Relaxed structures: Ti2SnO6

In Ti2SnO6, every Ti atom was replaced by C or Ge. Each began in the structure of Ti2SnO6, and the atoms and the lattice relaxed within its symmetry.

SnGe2O6 (C222), unstable to distortion according to a learned potential, relaxed in PBE (ABINIT):
{"group": "C222", "cell": {"a": 5.521, "b": 9.859, "c": 6.158}, "sites": [["Ge", "4k", 0.25, 0.25, 0.3382], ["O", "4h", 0, 0.2124, 0.5], ["O", "8l", 0.2233, 0.3957, 0.1788], ["Sn", "2b", 0, 0.5, 0]]}

SnGe2O6 (C222), held on the lattice of Ti2SnO6, relaxed in PBE (ABINIT):
{"group": "C222", "cell": {"a": 5.78, "b": 10.311, "c": 6.438}, "sites": [["Ge", "4k", 0.25, 0.25, 0.3424], ["O", "4h", 0, 0.2168, 0.5], ["O", "8l", 0.1978, 0.3888, 0.1825], ["Sn", "2b", 0, 0.5, 0]]}
